Pb3Be2S5 (I4/mmm)

Pb3Be2S5 was built from Pb3Hg2S5 (I4/mmm; itself made from PbS by substitution) by replacing Hg by Cd, then replacing Cd by Be.

How was it computed?
We optimised the atoms and lattice with plane-wave HSE06 in our DFT code, keeping the symmetry. We then ran the hybrid HISS+SOC (our DFT code) on the result. For comparison we relaxed it with r2SCAN (our DFT code).

Computing times, on virtual CPUs of a shared AMD EPYC server
Method | k-points | One run
HSE06 (our DFT code) | 7×7×7 | 42 s on 8 CPUs
r2SCAN (our DFT code) | 7×7×7 | 65 s on 1 CPU
HISS+SOC (our DFT code) | 4×4×4 | 2.4 min on 6 CPUs
One run is the wall time to compute the 10-atom cell from scratch, at fixed geometry with those k-points, plus any analysis of its bands, orbitals and charges, which differs between methods.

A machine-learned potential finds that this structure, once disturbed, distorts and gains at least 252 meV per atom. The formation energy's elemental references include the S8 molecule. HISS is a doubly range-separated hybrid on PBE, with exact exchange only at middle range.

What does the calculation predict?
Property | HSE06 | r2SCAN | HISS+SOC
Band gap (eV) | 1.08 | 0.71 | 0.54
Formation energy (eV/atom) | −0.412 | −0.510 | n/a
Volume per atom (Å³) | 22.69 | 22.76 | n/a
Harmonic-mean electron mass (m_e) | n/a | 0.365 | n/a
Harmonic-mean hole mass (m_e) | n/a | 3.87 | n/a

In HSE06 the gap is indirect. PBEsol in the program VASP disagrees on the harmonic-mean electron mass, giving 0.184 m_e. The machine-learned potential MACE-MPA-0 disagrees on the volume per atom, giving 24.61 Å³.

What is known of its stability?
At 0 K, PBEsol in our DFT code finds it unstable, with imaginary vibration at the zone centre (down to 366i cm⁻¹).

Where are the atoms?
Tetragonal, I4/mmm (No. 139), with a = 4.138 Å, c = 26.498 Å
S 4e (0, 0, 0.2833), 4e (0, 0, 0.1298), 2b (0, 0, 1/2)
Be 4e (0, 0, 0.2085)
Pb 4e (0, 0, 0.3808), 2a (0, 0, 0)

Pb has 6 S at 2.58 to 3.44 Å.